Relaxed structures: MgZn5S5Se

One point defect at a time was put into MgZn5S5Se: Zn-on-Mg antisite; Se-on-S antisite (site 5 of 5); Se vacancy. The perfect cell has 48 atoms. Its lattice was held, and the atoms relaxed.

MgZn5S5Se (P3m1), relaxed in HSE06 (our DFT code):
{"group": "P3m1", "cell": {"a": 3.895, "c": 19.107}, "sites": [["Mg", "1c", "2/3", "1/3", 0.17], ["S", "1a", 0, 0, 0.4615], ["S", "1b", "1/3", "2/3", 0.1248], ["S", "1b", "1/3", "2/3", 0.6239], ["S", "1c", "2/3", "1/3", 0.2985], ["S", "1c", "2/3", "1/3", 0.7863], ["Se", "1a", 0, 0, 0.9545], ["Zn", "1a", 0, 0, 0.3386], ["Zn", "1a", 0, 0, 0.8255], ["Zn", "1b", "1/3", "2/3", 0.0022], ["Zn", "1b", "1/3", "2/3", 0.5008], ["Zn", "1c", "2/3", "1/3", 0.6633]]}

MgZn5S5Se (P3m1), relaxed in optPBE-vdW (VASP):
{"group": "P3m1", "cell": {"a": 3.928, "c": 19.256}, "sites": [["Mg", "1c", "2/3", "1/3", 0.17], ["S", "1a", 0, 0, 0.4613], ["S", "1b", "1/3", "2/3", 0.1256], ["S", "1b", "1/3", "2/3", 0.6237], ["S", "1c", "2/3", "1/3", 0.2981], ["S", "1c", "2/3", "1/3", 0.7862], ["Se", "1a", 0, 0, 0.9547], ["Zn", "1a", 0, 0, 0.3383], ["Zn", "1a", 0, 0, 0.8255], ["Zn", "1b", "1/3", "2/3", 0.0029], ["Zn", "1b", "1/3", "2/3", 0.5006], ["Zn", "1c", "2/3", "1/3", 0.6631]]}

MgZn5S5Se (P3m1), relaxed in r2SCAN+rVV10 (our DFT code):
{"group": "P3m1", "cell": {"a": 3.859, "c": 18.942}, "sites": [["Mg", "1c", "2/3", "1/3", 0.1703], ["S", "1a", 0, 0, 0.4621], ["S", "1b", "1/3", "2/3", 0.1239], ["S", "1b", "1/3", "2/3", 0.6241], ["S", "1c", "2/3", "1/3", 0.2994], ["S", "1c", "2/3", "1/3", 0.7861], ["Se", "1a", 0, 0, 0.9538], ["Zn", "1a", 0, 0, 0.3394], ["Zn", "1a", 0, 0, 0.825], ["Zn", "1b", "1/3", "2/3", 0.0016], ["Zn", "1b", "1/3", "2/3", 0.5012], ["Zn", "1c", "2/3", "1/3", 0.6632]]}

A neutral Zn-on-Mg antisite in MgZn5S5Se (P3m1), 48-atom cell, relaxed in HSE06 (our DFT code):
{"group": "P3m1", "cell": {"a": 7.791, "c": 19.107}, "sites": [["Mg", "3d", 0.0006, 0.5003, 0.8299], ["S", "1a", 0, 0, 0.2137], ["S", "1a", 0, 0, 0.7056], ["S", "1b", "1/3", "2/3", 0.3767], ["S", "1b", "1/3", "2/3", 0.8755], ["S", "1c", "2/3", "1/3", 0.5386], ["S", "3d", 0.1663, 0.3325, 0.5395], ["S", "3d", 0.3258, 0.1629, 0.8735], ["S", "3d", 0.3333, 0.1666, 0.3763], ["S", "3d", 0.5002, 0.0003, 0.7016], ["S", "3d", 0.5002, 0.0004, 0.2134], ["Se", "1c", "2/3", "1/3", 0.0432], ["Se", "3d", 0.1665, 0.3329, 0.0452], ["Zn", "1a", 0, 0, 0.3368], ["Zn", "1a", 0, 0, 0.8303], ["Zn", "1b", "1/3", "2/3", 0.5002], ["Zn", "1b", "1/3", "2/3", 0.998], ["Zn", "1c", "2/3", "1/3", 0.173], ["Zn", "1c", "2/3", "1/3", 0.6615], ["Zn", "3d", 0.1659, 0.3319, 0.6627], ["Zn", "3d", 0.1666, 0.3332, 0.1743], ["Zn", "3d", 0.3314, 0.1657, 0.9964], ["Zn", "3d", 0.3331, 0.1665, 0.4995], ["Zn", "3d", 0.5, 0, 0.3367]]}

A neutral Zn-on-Mg antisite in MgZn5S5Se (P3m1), 48-atom cell, relaxed in PBEsol (our DFT code):
{"group": "P3m1", "cell": {"a": 7.702, "c": 18.919}, "sites": [["Mg", "3d", 0.0005, 0.5003, 0.8295], ["S", "1a", 0, 0, 0.2141], ["S", "1a", 0, 0, 0.7054], ["S", "1b", "1/3", "2/3", 0.3766], ["S", "1b", "1/3", "2/3", 0.8771], ["S", "1c", "2/3", "1/3", 0.5377], ["S", "3d", 0.1661, 0.3323, 0.5389], ["S", "3d", 0.3236, 0.1618, 0.8743], ["S", "3d", 0.3333, 0.1666, 0.3761], ["S", "3d", 0.5002, 0.0004, 0.7001], ["S", "3d", 0.5003, 0.0005, 0.2137], ["Se", "1c", "2/3", "1/3", 0.0437], ["Se", "3d", 0.1664, 0.3327, 0.0462], ["Zn", "1a", 0, 0, 0.337], ["Zn", "1a", 0, 0, 0.8299], ["Zn", "1b", "1/3", "2/3", 0.5], ["Zn", "1b", "1/3", "2/3", 0.999], ["Zn", "1c", "2/3", "1/3", 0.1734], ["Zn", "1c", "2/3", "1/3", 0.6604], ["Zn", "3d", 0, 0.5, 0.3368], ["Zn", "3d", 0.1656, 0.3312, 0.662], ["Zn", "3d", 0.1666, 0.3331, 0.175], ["Zn", "3d", 0.331, 0.1655, 0.9968], ["Zn", "3d", 0.3331, 0.1665, 0.4991]]}

A neutral Zn-on-Mg antisite in MgZn5S5Se (P3m1), 48-atom cell, relaxed in r2SCAN (our DFT code):
{"group": "P3m1", "cell": {"a": 7.747, "c": 19.008}, "sites": [["Mg", "3d", 0.0007, 0.5003, 0.8298], ["S", "1a", 0, 0, 0.2139], ["S", "1a", 0, 0, 0.7055], ["S", "1b", "1/3", "2/3", 0.3766], ["S", "1b", "1/3", "2/3", 0.8763], ["S", "1c", "2/3", "1/3", 0.5381], ["S", "3d", 0.1662, 0.3324, 0.5392], ["S", "3d", 0.3248, 0.1624, 0.874], ["S", "3d", 0.3333, 0.1666, 0.3762], ["S", "3d", 0.5002, 0.0003, 0.7009], ["S", "3d", 0.5002, 0.0005, 0.2135], ["Se", "1c", "2/3", "1/3", 0.0434], ["Se", "3d", 0.1664, 0.3328, 0.0456], ["Zn", "1a", 0, 0, 0.3369], ["Zn", "1a", 0, 0, 0.8302], ["Zn", "1b", "1/3", "2/3", 0.5001], ["Zn", "1b", "1/3", "2/3", 0.9986], ["Zn", "1c", "2/3", "1/3", 0.1732], ["Zn", "1c", "2/3", "1/3", 0.6608], ["Zn", "3d", 0, 0.5, 0.3367], ["Zn", "3d", 0.1658, 0.3316, 0.6623], ["Zn", "3d", 0.1666, 0.3331, 0.1746], ["Zn", "3d", 0.3311, 0.1656, 0.9967], ["Zn", "3d", 0.3331, 0.1665, 0.4993]]}

A neutral Zn-on-Mg antisite in MgZn5S5Se (P3m1), 48-atom cell, relaxed in optPBE-vdW (VASP):
{"group": "P3m1", "cell": {"a": 7.855, "c": 19.256}, "sites": [["Mg", "3d", 0.0008, 0.5004, 0.8299], ["S", "1a", 0, 0, 0.2138], ["S", "1a", 0, 0, 0.7054], ["S", "1b", "1/3", "2/3", 0.3768], ["S", "1b", "1/3", "2/3", 0.8747], ["S", "1c", "2/3", "1/3", 0.5388], ["S", "3d", 0.1663, 0.3325, 0.5396], ["S", "3d", 0.3267, 0.1634, 0.8729], ["S", "3d", 0.3333, 0.1667, 0.3764], ["S", "3d", 0.5001, 0.0002, 0.702], ["S", "3d", 0.5002, 0.0004, 0.2135], ["Se", "1c", "2/3", "1/3", 0.0432], ["Se", "3d", 0.1665, 0.333, 0.045], ["Zn", "1a", 0, 0, 0.337], ["Zn", "1a", 0, 0, 0.8302], ["Zn", "1b", "1/3", "2/3", 0.5004], ["Zn", "1b", "1/3", "2/3", 0.9973], ["Zn", "1c", "2/3", "1/3", 0.1731], ["Zn", "1c", "2/3", "1/3", 0.6618], ["Zn", "3d", 0, 0.5, 0.3369], ["Zn", "3d", 0.166, 0.332, 0.6628], ["Zn", "3d", 0.1666, 0.3332, 0.1744], ["Zn", "3d", 0.3313, 0.1657, 0.9959], ["Zn", "3d", 0.3332, 0.1666, 0.4997]]}

A neutral Zn-on-Mg antisite in MgZn5S5Se (P3m1), 48-atom cell, relaxed in r2SCAN+rVV10 (our DFT code):
{"group": "P3m1", "cell": {"a": 7.718, "c": 18.942}, "sites": [["Mg", "3d", 0.0006, 0.5003, 0.8297], ["S", "1a", 0, 0, 0.214], ["S", "1a", 0, 0, 0.7054], ["S", "1b", "1/3", "2/3", 0.3766], ["S", "1b", "1/3", "2/3", 0.8764], ["S", "1c", "2/3", "1/3", 0.538], ["S", "3d", 0.1662, 0.3324, 0.5391], ["S", "3d", 0.3247, 0.1624, 0.874], ["S", "3d", 0.3333, 0.1666, 0.3762], ["S", "3d", 0.5002, 0.0003, 0.7008], ["S", "3d", 0.5003, 0.0005, 0.2135], ["Se", "1c", "2/3", "1/3", 0.0436], ["Se", "3d", 0.1664, 0.3328, 0.0458], ["Zn", "1a", 0, 0, 0.337], ["Zn", "1a", 0, 0, 0.8301], ["Zn", "1b", "1/3", "2/3", 0.5001], ["Zn", "1b", "1/3", "2/3", 0.9987], ["Zn", "1c", "2/3", "1/3", 0.1732], ["Zn", "1c", "2/3", "1/3", 0.6607], ["Zn", "3d", 0, 0.5, 0.3368], ["Zn", "3d", 0.1657, 0.3314, 0.6622], ["Zn", "3d", 0.1666, 0.3331, 0.1748], ["Zn", "3d", 0.3311, 0.1655, 0.9967], ["Zn", "3d", 0.3331, 0.1665, 0.4992]]}

A neutral Se-on-S antisite (site 5 of 5) in MgZn5S5Se (P3m1), 48-atom cell, relaxed in HSE06 (our DFT code):
{"group": "P3m1", "cell": {"a": 7.791, "c": 19.107}, "sites": [["Mg", "1a", 0, 0, 0.83], ["Mg", "3d", 0.5004, 0.0008, 0.8296], ["S", "1a", 0, 0, 0.7016], ["S", "1b", "1/3", "2/3", 0.3764], ["S", "1b", "1/3", "2/3", 0.8734], ["S", "1c", "2/3", "1/3", 0.5395], ["S", "3d", 0, 0.5, 0.7015], ["S", "3d", 0.1667, 0.3334, 0.5388], ["S", "3d", 0.3334, 0.1667, 0.875], ["S", "3d", 0.3352, 0.1676, 0.3774], ["S", "3d", 0.5002, 0.0005, 0.2138], ["Se", "1a", 0, 0, 0.2137], ["Se", "1c", "2/3", "1/3", 0.0453], ["Se", "3d", 0.1676, 0.3352, 0.044], ["Zn", "1a", 0, 0, 0.3414], ["Zn", "1b", "1/3", "2/3", 0.4995], ["Zn", "1b", "1/3", "2/3", 0.9953], ["Zn", "1c", "2/3", "1/3", 0.1741], ["Zn", "1c", "2/3", "1/3", 0.662], ["Zn", "3d", 0.0003, 0.5002, 0.3371], ["Zn", "3d", 0.1667, 0.3333, 0.6616], ["Zn", "3d", 0.1715, 0.343, 0.1727], ["Zn", "3d", 0.3336, 0.1668, 0.9976], ["Zn", "3d", 0.3343, 0.1671, 0.5002]]}

A neutral Se-on-S antisite (site 5 of 5) in MgZn5S5Se (P3m1), 48-atom cell, relaxed in PBEsol (our DFT code):
{"group": "P3m1", "cell": {"a": 7.702, "c": 18.919}, "sites": [["Mg", "1a", 0, 0, 0.8295], ["Mg", "3d", 0.5005, 0.0011, 0.8291], ["S", "1a", 0, 0, 0.7], ["S", "1b", "1/3", "2/3", 0.3762], ["S", "1b", "1/3", "2/3", 0.8746], ["S", "1c", "2/3", "1/3", 0.5387], ["S", "3d", 0, 0.5, 0.6998], ["S", "3d", 0.1667, 0.3334, 0.538], ["S", "3d", 0.3334, 0.1667, 0.8765], ["S", "3d", 0.3353, 0.1676, 0.3772], ["S", "3d", 0.5003, 0.0006, 0.2143], ["Se", "1a", 0, 0, 0.214], ["Se", "1c", "2/3", "1/3", 0.0465], ["Se", "3d", 0.1677, 0.3354, 0.0451], ["Zn", "1a", 0, 0, 0.3416], ["Zn", "1b", "1/3", "2/3", 0.499], ["Zn", "1b", "1/3", "2/3", 0.9959], ["Zn", "1c", "2/3", "1/3", 0.1749], ["Zn", "1c", "2/3", "1/3", 0.6609], ["Zn", "3d", 0.0004, 0.5002, 0.3373], ["Zn", "3d", 0.1666, 0.3333, 0.6604], ["Zn", "3d", 0.1718, 0.3437, 0.1734], ["Zn", "3d", 0.3336, 0.1668, 0.9985], ["Zn", "3d", 0.3343, 0.1671, 0.4997]]}

A neutral Se-on-S antisite (site 5 of 5) in MgZn5S5Se (P3m1), 48-atom cell, relaxed in r2SCAN (our DFT code):
{"group": "P3m1", "cell": {"a": 7.747, "c": 19.008}, "sites": [["Mg", "1a", 0, 0, 0.8299], ["Mg", "3d", 0.5005, 0.0009, 0.8295], ["S", "1a", 0, 0, 0.7008], ["S", "1b", "1/3", "2/3", 0.3762], ["S", "1b", "1/3", "2/3", 0.8741], ["S", "1c", "2/3", "1/3", 0.5391], ["S", "3d", 0, 0.5, 0.7007], ["S", "3d", 0.1667, 0.3334, 0.5384], ["S", "3d", 0.3334, 0.1667, 0.8758], ["S", "3d", 0.3352, 0.1676, 0.3773], ["S", "3d", 0.5003, 0.0005, 0.214], ["Se", "1a", 0, 0, 0.2138], ["Se", "1c", "2/3", "1/3", 0.0459], ["Se", "3d", 0.1676, 0.3353, 0.0445], ["Zn", "1a", 0, 0, 0.3415], ["Zn", "1b", "1/3", "2/3", 0.4992], ["Zn", "1b", "1/3", "2/3", 0.9957], ["Zn", "1c", "2/3", "1/3", 0.1745], ["Zn", "1c", "2/3", "1/3", 0.6613], ["Zn", "3d", 0.0003, 0.5002, 0.3371], ["Zn", "3d", 0.1667, 0.3333, 0.6609], ["Zn", "3d", 0.1716, 0.3433, 0.173], ["Zn", "3d", 0.3336, 0.1668, 0.9981], ["Zn", "3d", 0.3343, 0.1671, 0.4999]]}

A neutral Se-on-S antisite (site 5 of 5) in MgZn5S5Se (P3m1), 48-atom cell, relaxed in optPBE-vdW (VASP):
{"group": "P3m1", "cell": {"a": 7.855, "c": 19.256}, "sites": [["Mg", "1a", 0, 0, 0.83], ["Mg", "3d", 0.5005, 0.001, 0.8296], ["S", "1a", 0, 0, 0.702], ["S", "1b", "1/3", "2/3", 0.3766], ["S", "1b", "1/3", "2/3", 0.8723], ["S", "1c", "2/3", "1/3", 0.5398], ["S", "3d", 0.1667, 0.3335, 0.5391], ["S", "3d", 0.3334, 0.1667, 0.8742], ["S", "3d", 0.3353, 0.1677, 0.3777], ["S", "3d", 0.5, 0, 0.7019], ["S", "3d", 0.5003, 0.0005, 0.214], ["Se", "1a", 0, 0, 0.2138], ["Se", "1c", "2/3", "1/3", 0.0451], ["Se", "3d", 0.1677, 0.3354, 0.0437], ["Zn", "1a", 0, 0, 0.3418], ["Zn", "1b", "1/3", "2/3", 0.4998], ["Zn", "1b", "1/3", "2/3", 0.9943], ["Zn", "1c", "2/3", "1/3", 0.1741], ["Zn", "1c", "2/3", "1/3", 0.6623], ["Zn", "3d", 0.0003, 0.5002, 0.3373], ["Zn", "3d", 0.1667, 0.3333, 0.6619], ["Zn", "3d", 0.1717, 0.3433, 0.1727], ["Zn", "3d", 0.3335, 0.1668, 0.9969], ["Zn", "3d", 0.3343, 0.1672, 0.5005]]}

A neutral Se-on-S antisite (site 5 of 5) in MgZn5S5Se (P3m1), 48-atom cell, relaxed in r2SCAN+rVV10 (our DFT code):
{"group": "P3m1", "cell": {"a": 7.718, "c": 18.942}, "sites": [["Mg", "1a", 0, 0, 0.8297], ["Mg", "3d", 0.5005, 0.001, 0.8294], ["S", "1a", 0, 0, 0.7007], ["S", "1b", "1/3", "2/3", 0.3762], ["S", "1b", "1/3", "2/3", 0.874], ["S", "1c", "2/3", "1/3", 0.539], ["S", "3d", 0, 0.5, 0.7005], ["S", "3d", 0.1667, 0.3334, 0.5382], ["S", "3d", 0.3334, 0.1667, 0.8759], ["S", "3d", 0.3353, 0.1676, 0.3772], ["S", "3d", 0.5003, 0.0006, 0.2141], ["Se", "1a", 0, 0, 0.2139], ["Se", "1c", "2/3", "1/3", 0.0461], ["Se", "3d", 0.1676, 0.3353, 0.0447], ["Zn", "1a", 0, 0, 0.3416], ["Zn", "1b", "1/3", "2/3", 0.4992], ["Zn", "1b", "1/3", "2/3", 0.9957], ["Zn", "1c", "2/3", "1/3", 0.1747], ["Zn", "1c", "2/3", "1/3", 0.6613], ["Zn", "3d", 0.0003, 0.5002, 0.3372], ["Zn", "3d", 0.1667, 0.3333, 0.6608], ["Zn", "3d", 0.1717, 0.3434, 0.1731], ["Zn", "3d", 0.3336, 0.1668, 0.9982], ["Zn", "3d", 0.3343, 0.1671, 0.4999]]}

A neutral Se vacancy in MgZn5S5Se (P3m1), 48-atom cell, relaxed in HSE06 (our DFT code):
{"group": "P3m1", "cell": {"a": 7.791, "c": 19.107}, "sites": [["Mg", "1b", "1/3", "2/3", 0.8379], ["Mg", "3d", 0.3336, 0.1668, 0.8299], ["S", "1a", 0, 0, 0.5377], ["S", "1b", "1/3", "2/3", 0.2123], ["S", "1b", "1/3", "2/3", 0.7057], ["S", "1c", "2/3", "1/3", 0.3756], ["S", "1c", "2/3", "1/3", 0.8755], ["S", "3d", 0.001, 0.5005, 0.5385], ["S", "3d", 0.1634, 0.3268, 0.8776], ["S", "3d", 0.1666, 0.3331, 0.3749], ["S", "3d", 0.3332, 0.1666, 0.701], ["S", "3d", 0.336, 0.168, 0.2113], ["Se", "3d", 0.0077, 0.5039, 0.0414], ["Zn", "1a", 0, 0, 0.1898], ["Zn", "1a", 0, 0, 0.6614], ["Zn", "1b", "1/3", "2/3", 0.3351], ["Zn", "1c", "2/3", "1/3", 0.0003], ["Zn", "1c", "2/3", "1/3", 0.5001], ["Zn", "3d", 0.0026, 0.5013, 0.6625], ["Zn", "3d", 0.0048, 0.5024, 0.1682], ["Zn", "3d", 0.1356, 0.2712, 0.0009], ["Zn", "3d", 0.1667, 0.3333, 0.4988], ["Zn", "3d", 0.3345, 0.1673, 0.3359]]}

A neutral Se vacancy in MgZn5S5Se (P3m1), 48-atom cell, relaxed in PBEsol (our DFT code):
{"group": "P3m1", "cell": {"a": 7.702, "c": 18.919}, "sites": [["Mg", "1b", "1/3", "2/3", 0.8391], ["Mg", "3d", 0.3336, 0.1668, 0.8295], ["S", "1a", 0, 0, 0.5368], ["S", "1b", "1/3", "2/3", 0.2126], ["S", "1b", "1/3", "2/3", 0.7052], ["S", "1c", "2/3", "1/3", 0.3751], ["S", "1c", "2/3", "1/3", 0.8772], ["S", "3d", 0.0011, 0.5005, 0.5377], ["S", "3d", 0.1627, 0.3255, 0.88], ["S", "3d", 0.1666, 0.3331, 0.3745], ["S", "3d", 0.3331, 0.1666, 0.6994], ["S", "3d", 0.3367, 0.1684, 0.2112], ["Se", "3d", 0.0093, 0.5047, 0.0418], ["Zn", "1a", 0, 0, 0.1899], ["Zn", "1a", 0, 0, 0.6601], ["Zn", "1b", "1/3", "2/3", 0.3351], ["Zn", "1c", "2/3", "1/3", 0.0017], ["Zn", "1c", "2/3", "1/3", 0.4994], ["Zn", "3d", 0.0031, 0.5016, 0.6614], ["Zn", "3d", 0.0048, 0.5024, 0.1686], ["Zn", "3d", 0.1324, 0.2648, 0.0028], ["Zn", "3d", 0.1667, 0.3333, 0.4981], ["Zn", "3d", 0.3342, 0.1671, 0.3355]]}

A neutral Se vacancy in MgZn5S5Se (P3m1), 48-atom cell, relaxed in r2SCAN (our DFT code):
{"group": "P3m1", "cell": {"a": 7.747, "c": 19.008}, "sites": [["Mg", "1b", "1/3", "2/3", 0.8387], ["Mg", "3d", 0.3336, 0.1668, 0.8297], ["S", "1a", 0, 0, 0.5372], ["S", "1b", "1/3", "2/3", 0.2124], ["S", "1b", "1/3", "2/3", 0.7054], ["S", "1c", "2/3", "1/3", 0.3754], ["S", "1c", "2/3", "1/3", 0.8762], ["S", "3d", 0.0011, 0.5005, 0.5381], ["S", "3d", 0.1631, 0.3261, 0.8787], ["S", "3d", 0.1666, 0.3331, 0.3747], ["S", "3d", 0.3332, 0.1666, 0.7002], ["S", "3d", 0.3364, 0.1682, 0.2113], ["Se", "3d", 0.0083, 0.5041, 0.0415], ["Zn", "1a", 0, 0, 0.1913], ["Zn", "1a", 0, 0, 0.6607], ["Zn", "1b", "1/3", "2/3", 0.3351], ["Zn", "1c", "2/3", "1/3", 0.001], ["Zn", "1c", "2/3", "1/3", 0.4998], ["Zn", "3d", 0.0029, 0.5014, 0.6619], ["Zn", "3d", 0.005, 0.5025, 0.1682], ["Zn", "3d", 0.1327, 0.2655, 0.0017], ["Zn", "3d", 0.1667, 0.3333, 0.4984], ["Zn", "3d", 0.3346, 0.1673, 0.3358]]}

A neutral Se vacancy in MgZn5S5Se (P3m1), 48-atom cell, relaxed in optPBE-vdW (VASP):
{"group": "P3m1", "cell": {"a": 7.855, "c": 19.256}, "sites": [["Mg", "1c", "2/3", "1/3", 0.8388], ["Mg", "3d", 0.1663, 0.3327, 0.8297], ["S", "1a", 0, 0, 0.3759], ["S", "1a", 0, 0, 0.8749], ["S", "1b", "1/3", "2/3", 0.5379], ["S", "1c", "2/3", "1/3", 0.2125], ["S", "1c", "2/3", "1/3", 0.7067], ["S", "3d", 0.0002, 0.5001, 0.375], ["S", "3d", 0.007, 0.5035, 0.8768], ["S", "3d", 0.1649, 0.3298, 0.2112], ["S", "3d", 0.1667, 0.3334, 0.7012], ["S", "3d", 0.3346, 0.1673, 0.5387], ["Se", "3d", 0.3427, 0.1713, 0.0405], ["Zn", "1a", 0, 0, 0.0004], ["Zn", "1a", 0, 0, 0.5006], ["Zn", "1b", "1/3", "2/3", 0.1921], ["Zn", "1b", "1/3", "2/3", 0.6617], ["Zn", "1c", "2/3", "1/3", 0.3354], ["Zn", "3d", 0.0002, 0.5001, 0.4989], ["Zn", "3d", 0.0707, 0.5354, 0.0005], ["Zn", "3d", 0.1659, 0.3318, 0.336], ["Zn", "3d", 0.3365, 0.1683, 0.6627], ["Zn", "3d", 0.3392, 0.1696, 0.1675]]}

A neutral Se vacancy in MgZn5S5Se (P3m1), 48-atom cell, relaxed in r2SCAN+rVV10 (our DFT code):
{"group": "P3m1", "cell": {"a": 7.718, "c": 18.942}, "sites": [["Mg", "1b", "1/3", "2/3", 0.8395], ["Mg", "3d", 0.3334, 0.1667, 0.8297], ["S", "1a", 0, 0, 0.537], ["S", "1b", "1/3", "2/3", 0.2124], ["S", "1b", "1/3", "2/3", 0.706], ["S", "1c", "2/3", "1/3", 0.3751], ["S", "1c", "2/3", "1/3", 0.8763], ["S", "3d", 0.0011, 0.5006, 0.538], ["S", "3d", 0.1628, 0.3256, 0.8795], ["S", "3d", 0.1665, 0.3331, 0.3745], ["S", "3d", 0.3331, 0.1665, 0.7001], ["S", "3d", 0.3363, 0.1681, 0.2109], ["Se", "3d", 0.0089, 0.5044, 0.0415], ["Zn", "1a", 0, 0, 0.1891], ["Zn", "1a", 0, 0, 0.6605], ["Zn", "1b", "1/3", "2/3", 0.335], ["Zn", "1c", "2/3", "1/3", 0.0011], ["Zn", "1c", "2/3", "1/3", 0.4996], ["Zn", "3d", 0.0032, 0.5016, 0.6619], ["Zn", "3d", 0.0048, 0.5024, 0.1682], ["Zn", "3d", 0.1319, 0.2638, 0.0026], ["Zn", "3d", 0.1667, 0.3333, 0.4983], ["Zn", "3d", 0.3343, 0.1671, 0.3354]]}
